Computed properties of Ni2HgSn (P-6m2)

The starting structure is that of NiIn (P6/mmm), with In replaced by equal parts of Hg and Sn in one ordered arrangement.

We optimised the atoms and lattice with plane-wave PBEsol in VASP, keeping the symmetry. For comparison we relaxed it with the machine-learned potential PET-OMat-S.

Computing times, on virtual CPUs of a shared server
Method | k-points | One run
PBEsol (VASP) | 7×7×4 | 2 min on 4 CPUs
SCAN (VASP) | 7×7×4 | 3.6 min on 12 CPUs
PET-OMat-S | n/a | under 1 s on 1 CPU
One run is the wall time to compute the 12-atom cell from scratch, at fixed geometry with those k-points, plus any analysis of its bands, orbitals and charges, which differs between methods.

The density of states is a broadened average over interpolated bands, and can be 20% or more from the value at the Fermi level itself. The properties listed below are for a state with no moment on Ni.

data_Ni2HgSn
_symmetry_space_group_name_H-M 'P-6m2'
_symmetry_Int_Tables_number 187
_cell_length_a 5.258
_cell_length_b 5.258
_cell_length_c 8.442
_cell_angle_alpha 90
_cell_angle_beta 90
_cell_angle_gamma 120
loop_
_atom_site_label
_atom_site_fract_x
_atom_site_fract_y
_atom_site_fract_z
Ni1 0.5013 0.0026 0.2463
Sn1 0.6667 0.3333 0
Sn2 0.3333 0.6667 0
Sn3 0.6667 0.3333 0.5
Hg1 0 0 0.2544
Hg2 0.3333 0.6667 0.5

Property | PBEsol | PET-OMat-S
Formation energy (eV/atom) | −0.141 | −0.078
Volume per atom (Å³) | 16.84 | 17.60
Bulk modulus (GPa) | n/a | 107
Density of states within 0.4 eV of E_F (states/eV per atom) | 0.60 | n/a

It has no band gap in PBEsol, and the states at the Fermi level are mainly Ni d.

At 0 K, PET-OMat-S finds no imaginary vibration in a supercell of 48 atoms.